Crystal record: Cs2MgCdSbAs (I212121)

This crystal was built from Cs2MgCdAs2 (P-4m2) by replacing 50% of the As by Sb in an ordered pattern.

r2SCAN: meta-GGA DFT (VASP), gave the structure
HSE06: hybrid DFT (VASP), at the r2SCAN geometry
PBEsol: plane-wave DFT (VASP), relaxed for itself

Computing times, on virtual CPUs of a shared Intel Xeon server
Method | k-points | One run
r2SCAN (VASP) | 4×4×4 | 6.8 min on 2 CPUs
PBEsol (VASP) | 4×4×4 | 4.5 min on 1 CPU
TPSS (VASP) | 4×4×4 | 3.5 min on 6 CPUs
mBEEF (VASP) | 4×4×4 | 5.3 min on 2 CPUs
M06-2X (VASP) | 2×2×2 | 3.8 min on 8 CPUs
HSE06 (VASP) | 2×2×2 | 2.8 min on 8 CPUs
One run is the wall time to compute the 12-atom cell from scratch, at fixed geometry with those k-points, plus any analysis of its bands, orbitals and charges, which differs between methods.

Spin-orbit coupling is left out of the properties listed below, though the crystal holds Sb.

Property | Method and value
Band gap (eV) | r2SCAN gives 0.74, HSE06 gives 1.01, PBEsol gives 0.38
Formation energy (eV/atom) | r2SCAN gives −0.657, PBEsol gives −0.529
Volume per atom (Å³) | r2SCAN gives 34.34, PBEsol gives 32.97
Bulk modulus (GPa) | r2SCAN gives 20, PBEsol gives 19

In r2SCAN the gap is indirect; the valence edge is mainly Sb p and As p. M06-2X typically makes a semiconductor's gap 2.3 eV too wide. The hybrid M06-2X in the program VASP disagrees on the band gap, giving 2.94 eV.

At 0 K, PBEsol finds no imaginary vibration at the zone centre. Its r2SCAN energy of mixing from Cs2MgCdAs2 and Cs2MgCdSb2 in the P-4m2 structure is +10 meV/atom.

The crystal is orthorhombic (I212121). Its primitive cell in fractional coordinates:
a, b, c = 6.805, 6.777, 10.143 Å; α, β, γ = 109.51°, 109.6°, 90°
Mg 0.9818 0 0
Mg 0.5182 0.5 0
As 0.6653 0.1653 0.8306
As 0.8347 0.8347 0.1694
Sb 0.1589 0.6589 0.8178
Sb 0.3411 0.3411 0.1822
Cd 0.991 0.5 0
Cd 0.509 0 0
Cs 0.4258 0.9258 0.3516
Cs 0.9263 0.4263 0.3525
Cs 0.0742 0.0742 0.6484
Cs 0.5737 0.5737 0.6475